Tetragonal GeZr2O6 from first principles

GeZr2O6 was derived from HfZr2O6 (I4/mmm; itself made from ZrO2 by substitution) by replacing Hf by Ge.

We optimised the atoms and lattice with plane-wave PBEsol in VASP, keeping the symmetry. For comparison we relaxed it with the machine-learned potential SevenNet-0.

Computing times, on virtual CPUs of a shared server
Method | k-points | One run
PBEsol (VASP) | 8×8×8 | 2.6 min on 1 CPU
SevenNet-0 | n/a | under 1 s on 1 CPU
One run is the wall time to compute the 9-atom cell from scratch, at fixed geometry with those k-points, plus any analysis of its bands, orbitals and charges, which differs between methods.

A machine-learned potential finds that this structure, once disturbed, distorts and gains at least 266 meV per atom. The density of states is a broadened average over interpolated bands, and can be 20% or more from the value at the Fermi level itself. The orbitals' densities at the program's own Fermi level add up to more than the PBEsol density of states. Two such values in three are over 10% too low, and some by half.

Formation energy (eV/atom): PBEsol gives −2.656, SevenNet-0 gives −2.519
Volume per atom (Å³): PBEsol gives 10.36, SevenNet-0 gives 10.82
Density of states at E_F (states/eV per atom): PBEsol gives 0.02

It has no band gap in PBEsol.

At 0 K, SevenNet-0 finds it unstable, with imaginary vibration at the zone centre (down to 196i cm⁻¹).

The crystal is tetragonal (I4/mmm). Its primitive cell in extended XYZ format, in Å:
9
Lattice="0 -3.528 0 -3.528 0 0 1.764 -1.764 -7.4934" pbc="T T T"
O -1.764 -3.528 -6.304
O 0 -1.764 -1.189
O -1.764 -3.528 -1.189
O -1.764 -3.528 -3.747
O 0 -1.764 -3.747
O 0 -1.764 -6.304
Zr 0 -3.528 -5.019
Zr -1.764 -1.764 -2.475
Ge 0 0 0